Relaxed structures: YZnIn2

In YZnIn2, a fraction x of the Zn atoms was replaced by Cd. Every composition used one cell of 12 atoms with 3 of these sites, and the atoms and the lattice relaxed.

YZnIn2 (C2/m), relaxed in r2SCAN:
{"group": "C2/m", "cell": {"a": 6.302, "b": 6.325, "c": 4.49, "beta": 90.25}, "sites": [["In", "4f", 0.25, 0.25, 0.5], ["Y", "2a", 0, 0, 0], ["Zn", "2b", 0, 0.5, 0]]}

YZnIn2 (C2/m), relaxed in PBEsol:
{"group": "C2/m", "cell": {"a": 6.24, "b": 6.26, "c": 4.441, "beta": 90.23}, "sites": [["In", "4f", 0.25, 0.25, 0.5], ["Y", "2a", 0, 0, 0], ["Zn", "2b", 0, 0.5, 0]]}

YZnIn2 (C2/m), relaxed in r2SCAN+D3(BJ)-ATM:
{"group": "C2/m", "cell": {"a": 6.273, "b": 6.296, "c": 4.467, "beta": 90.25}, "sites": [["In", "4f", 0.25, 0.25, 0.5], ["Y", "2a", 0, 0, 0], ["Zn", "2b", 0, 0.5, 0]]}

YZnIn2 (C2/m), relaxed in HSE06:
{"group": "C2/m", "cell": {"a": 6.328, "b": 6.35, "c": 4.498, "beta": 90.23}, "sites": [["In", "4f", 0.25, 0.25, 0.5], ["Y", "2a", 0, 0, 0], ["Zn", "2b", 0, 0.5, 0]]}

YZnIn2 (C2/m), relaxed in HSEsol+SOC:
{"group": "C2/m", "cell": {"a": 6.246, "b": 6.267, "c": 4.442, "beta": 90.23}, "sites": [["In", "4f", 0.25, 0.25, 0.5], ["Y", "2a", 0, 0, 0], ["Zn", "2b", 0, 0.5, 0]]}

Y3Zn2CdIn6 (C2/m), relaxed in PBEsol:
{"group": "C2/m", "cell": {"a": 10.934, "b": 6.325, "c": 7.698, "beta": 90.03}, "sites": [["Cd", "2c", 0, 0, 0.5], ["In", "4f", 0.25, 0.25, 0.5], ["In", "8j", 0.0823, 0.2523, 0.8358], ["Y", "2d", 0, 0.5, 0.5], ["Y", "4i", 0.1691, 0, 0.1625], ["Zn", "4i", 0.168, 0.5, 0.1697]]}

Y3Zn2CdIn6 (C2/m), relaxed in r2SCAN+D3(BJ)-ATM:
{"group": "C2/m", "cell": {"a": 11.0, "b": 6.363, "c": 7.743, "beta": 90.04}, "sites": [["Cd", "2c", 0, 0, 0.5], ["In", "4f", 0.25, 0.25, 0.5], ["In", "8j", 0.0823, 0.2525, 0.8359], ["Y", "2d", 0, 0.5, 0.5], ["Y", "4i", 0.1691, 0, 0.1624], ["Zn", "4i", 0.1678, 0.5, 0.1696]]}

Y3Zn2CdIn6 (C2/m), relaxed in HSE06:
{"group": "C2/m", "cell": {"a": 11.077, "b": 6.414, "c": 7.804, "beta": 90.07}, "sites": [["Cd", "2c", 0, 0, 0.5], ["In", "4f", 0.25, 0.25, 0.5], ["In", "8j", 0.0824, 0.2524, 0.8357], ["Y", "2d", 0, 0.5, 0.5], ["Y", "4i", 0.1688, 0, 0.1627], ["Zn", "4i", 0.1681, 0.5, 0.1696]]}

Y3Zn2CdIn6 (C2/m), relaxed in HSEsol+SOC:
{"group": "C2/m", "cell": {"a": 10.936, "b": 6.329, "c": 7.704, "beta": 90.06}, "sites": [["Cd", "2b", 0, 0.5, 0], ["In", "4e", 0.25, 0.25, 0], ["In", "8j", 0.0824, 0.2476, 0.3357], ["Y", "2a", 0, 0, 0], ["Y", "4i", 0.1688, 0.5, 0.6628], ["Zn", "4i", 0.168, 0, 0.6694]]}

Y3ZnCd2In6 (C2/m), relaxed in PBEsol:
{"group": "C2/m", "cell": {"a": 10.985, "b": 6.385, "c": 7.754, "beta": 90.4}, "sites": [["Cd", "4i", 0.1654, 0.5, 0.1633], ["In", "4f", 0.25, 0.25, 0.5], ["In", "8j", 0.0842, 0.2474, 0.8303], ["Y", "2d", 0, 0.5, 0.5], ["Y", "4i", 0.1643, 0, 0.1708], ["Zn", "2c", 0, 0, 0.5]]}

Y3ZnCd2In6 (C2/m), relaxed in HSE06:
{"group": "C2/m", "cell": {"a": 11.13, "b": 6.475, "c": 7.858, "beta": 90.41}, "sites": [["Cd", "4i", 0.1653, 0, 0.6635], ["In", "4e", 0.25, 0.25, 0], ["In", "8j", 0.0841, 0.2527, 0.3304], ["Y", "2a", 0, 0, 0], ["Y", "4i", 0.1646, 0.5, 0.6707], ["Zn", "2b", 0, 0.5, 0]]}

Y3ZnCd2In6 (C2/m), relaxed in HSEsol+SOC:
{"group": "C2/m", "cell": {"a": 10.988, "b": 6.388, "c": 7.756, "beta": 90.36}, "sites": [["Cd", "4i", 0.1653, 0.5, 0.1635], ["In", "4f", 0.25, 0.25, 0.5], ["In", "8j", 0.0841, 0.2474, 0.8305], ["Y", "2d", 0, 0.5, 0.5], ["Y", "4i", 0.1646, 0, 0.1705], ["Zn", "2c", 0, 0, 0.5]]}

YCdIn2 (C2/m), relaxed in r2SCAN:
{"group": "C2/m", "cell": {"a": 6.49, "b": 6.518, "c": 4.527, "beta": 90.2}, "sites": [["Cd", "2b", 0, 0.5, 0], ["In", "4f", 0.25, 0.25, 0.5], ["Y", "2a", 0, 0, 0]]}

YCdIn2 (C2/m), relaxed in PBEsol:
{"group": "C2/m", "cell": {"a": 6.417, "b": 6.442, "c": 4.476, "beta": 90.22}, "sites": [["Cd", "2b", 0, 0.5, 0], ["In", "4f", 0.25, 0.25, 0.5], ["Y", "2a", 0, 0, 0]]}

YCdIn2 (C2/m), relaxed in r2SCAN+D3(BJ)-ATM:
{"group": "C2/m", "cell": {"a": 6.458, "b": 6.483, "c": 4.506, "beta": 90.22}, "sites": [["Cd", "2b", 0, 0.5, 0], ["In", "4f", 0.25, 0.25, 0.5], ["Y", "2a", 0, 0, 0]]}

YCdIn2 (C2/m), relaxed in HSE06:
{"group": "C2/m", "cell": {"a": 6.501, "b": 6.532, "c": 4.536, "beta": 90.21}, "sites": [["Cd", "2b", 0, 0.5, 0], ["In", "4f", 0.25, 0.25, 0.5], ["Y", "2a", 0, 0, 0]]}

YCdIn2 (C2/m), relaxed in HSEsol+SOC:
{"group": "C2/m", "cell": {"a": 6.413, "b": 6.443, "c": 4.479, "beta": 90.21}, "sites": [["Cd", "2b", 0, 0.5, 0], ["In", "4f", 0.25, 0.25, 0.5], ["Y", "2a", 0, 0, 0]]}
